Computed properties of YbPt2As2 (Fmmm)

This crystal was built from YbNi2P2 (I4/mmm) by replacing P by As, then replacing Ni by Pt.

Our DFT code relaxed the cell in r2SCAN, with our DFT code's soft PAW datasets, plane waves to 500 eV, Gaussian smearing of 0.1 eV. That geometry also served for the hybrid HSE06 (our DFT code). A copy was also relaxed with PBEsol (our DFT code) and the machine-learned potential PET-OMat-S.

Computing times, on virtual CPUs of a shared AMD EPYC server
Method | k-points | One run
r2SCAN (our DFT code) | 9×9×9 | 55 s on 2 CPUs
r2SCAN (VASP) | 9×9×9 | not given
PBEsol (our DFT code) | 9×9×9 | 36 s on 2 CPUs
MS-B86bl (VASP) | 9×9×9 | not given
HSE06 (our DFT code) | 9×9×9 | 2.9 min on 8 CPUs
HSEsol (our DFT code) | 9×9×9 | 3.1 min on 8 CPUs
PET-OMat-S | n/a | under 1 s on 1 CPU
One run is the wall time to compute the 5-atom cell from scratch, at fixed geometry with those k-points, plus any analysis of its bands, orbitals and charges, which differs between methods.

The cell's proportions changed by 43% as it relaxed. A machine-learned potential finds that this structure, once disturbed, distorts and gains at least 65 meV per atom. HSE06 tends to make a metal's bands too wide and its moments too large, so a GGA is often nearer to measurement. The density of states is a broadened average over interpolated bands, and can be 20% or more from the value at the Fermi level itself. A review of the runs doubts the density of states from PBEsol (our DFT code) and r2SCAN (our DFT code), as the average over energy may be far from the value at the Fermi level itself, and can even change the other way.

Orthorhombic, Fmmm (No. 69), with a = 5.476 Å, b = 7.507 Å, c = 9.338 Å
As 8i (0, 0, 0.366)
Pt 8f (1/4, 1/4, 1/4)
Yb 4a (0, 0, 0)

Formation energy (eV/atom): r2SCAN gives −0.763, PBEsol gives −0.688, PET-OMat-S gives −0.675
Volume per atom (Å³): r2SCAN gives 19.19, PBEsol gives 18.84, PET-OMat-S gives 19.19
Density of states within 0.4 eV of E_F (states/eV per atom): r2SCAN gives 2.00, HSE06 gives 0.37, PBEsol gives 2.17

It has no band gap in r2SCAN. It has none in HSE06 or HSEsol either. In VASP, r2SCAN gives a density of states within 0.4 eV of E_F of 0.43 states/eV per atom.

At 0 K, PET-OMat-S finds it unstable, with imaginary vibration in a supercell of 40 atoms (down to 44i cm⁻¹).